Relaxed structures: Co2MnSi

Films of Co2MnSi with (110) faces were cut to different thicknesses. Each has the bulk's composition, and bare surfaces. Indices refer to the conventional cell of the ordered crystal (Fm-3m). The in-plane lattice was held at the bulk's, and all atoms relaxed.

The (110) surface of Co2MnSi (Fm-3m), 3.9 Å film, spin-polarized, relaxed in LDA (VASP):
8
Lattice="3.8982 0 0 0 5.5129 0 0 0 14.9491" pbc="T T F"
Mn 1.949 2.756 6.377
Si 1.949 0 6.534
Co 0 1.286 6.619
Co 0 4.227 6.619
Co 1.949 1.47 8.33
Co 1.949 4.043 8.33
Si 0 2.756 8.415
Mn 0 0 8.572

The (110) surface of Co2MnSi (Fm-3m), 5.8 Å film, spin-polarized, relaxed in LDA (VASP):
12
Lattice="3.8982 0 0 0 5.5129 0 0 0 16.8982" pbc="T T F"
Mn 1.949 2.756 6.422
Si 1.949 0 6.507
Co 0 1.326 6.619
Co 0 4.187 6.619
Mn 0 0 8.449
Co 1.949 1.393 8.449
Si 0 2.756 8.449
Co 1.949 4.12 8.449
Co 0 1.326 10.279
Co 0 4.187 10.279
Si 1.949 0 10.392
Mn 1.949 2.756 10.477

The (110) surface of Co2MnSi (Fm-3m), 7.8 Å film, spin-polarized, relaxed in LDA (VASP):
16
Lattice="3.8982 0 0 0 5.5129 0 0 0 18.8473" pbc="T T F"
Mn 1.949 2.756 6.42
Si 1.949 0 6.485
Co 0 1.316 6.629
Co 0 4.197 6.629
Si 0 2.756 8.44
Mn 0 0 8.469
Co 1.949 1.378 8.459
Co 1.949 4.135 8.459
Si 1.949 0 10.407
Co 0 1.379 10.388
Mn 1.949 2.756 10.378
Co 0 4.134 10.388
Co 1.949 1.441 12.218
Co 1.949 4.072 12.218
Mn 0 0 12.427
Si 0 2.756 12.363
